Tetragonal FePt6Ni from first principles

This crystal was derived from FePt6Cu (Fm-3m; itself a constructed crystal) by replacing Cu by Ni.

PBEsol: plane-wave DFT (VASP), gave the structure
MACE-MPA-0: machine-learned potential, relaxed for itself
r2SCAN: meta-GGA DFT (VASP), at the PBEsol geometry

Computing times, on virtual CPUs of a shared AMD EPYC server
Method | k-points | One run
PBEsol (VASP) | 6×6×4 | not given
r2SCAN (VASP) | 6×6×4 | not given
MACE-MPA-0 | n/a | under 1 s on 1 CPU
PBEsol+DMFT (w2dynamics) | 8×8×8 | 14 min on 8 CPUs
One run is the wall time to compute the 16-atom cell from scratch, at fixed geometry with those k-points, plus any analysis of its bands, orbitals and charges, which differs between methods. DMFT's k-points and times are for primitive cells, which can have fewer atoms, and one run covers its bands and all the iterations of its loop.

To within 0.02 Å, the relaxed crystal has the higher symmetry I4/mmm. The relaxed crystal lies within 0.1 Å of the higher symmetry Fm-3m. In a test of crystals so near a higher symmetry, about one in twenty had stopped over 1 meV per atom short of its minimum. The density of states is a broadened average over interpolated bands, and can be 20% or more from the value at the Fermi level itself. Bulk FePt6Ni was computed with one antiparallel order, which can lower its symmetry. At its relaxed geometry under PBEsol, the parallel order ends about 20 meV per magnetic atom higher, and no other order was tried.

Tetragonal, P4/mmm (No. 123), with a = 5.431 Å, c = 7.662 Å
Fe 1a (0, 0, 0), 1d (1/2, 1/2, 1/2)
Ni 1b (0, 0, 1/2), 1c (1/2, 1/2, 0)
Pt 2f (0, 1/2, 0), 8r (0.250, 0.250, 0.250), 2e (0, 1/2, 1/2)

Property | Method and value
Formation energy (eV/atom) | PBEsol gives −0.121, MACE-MPA-0 gives −0.132
Spin moment per atom (μB) | PBEsol gives 0.18, r2SCAN gives 0.24
Volume per atom (Å³) | PBEsol gives 14.13, MACE-MPA-0 gives 14.79
Bulk modulus (GPa) | MACE-MPA-0 gives 243
Density of states within 0.4 eV of E_F (states/eV per atom) | PBEsol gives 1.24, r2SCAN gives 1.00

It has no band gap in PBEsol, and the states at the Fermi level are mainly Pt d and Ni d. Dynamical mean-field theory (PBEsol+DMFT in w2dynamics; U = 6.6 eV and J = 0.82 eV on Fe d; U = 8.5 eV and J = 0.93 eV on Ni d) describes the paramagnet at 600 K. Such results depend on U and J. The paramagnet is a bad metal, in which d electrons of Fe scatter too strongly to form quasiparticles, so it has no mass enhancement. It has unscreened d moments of up to 2.9 μB.

A sample of this composition has been made, with a cell that fits Pm-3m (Stevens et al., 1978).

At 0 K, MACE-MPA-0 finds no imaginary vibration in a supercell of 64 atoms.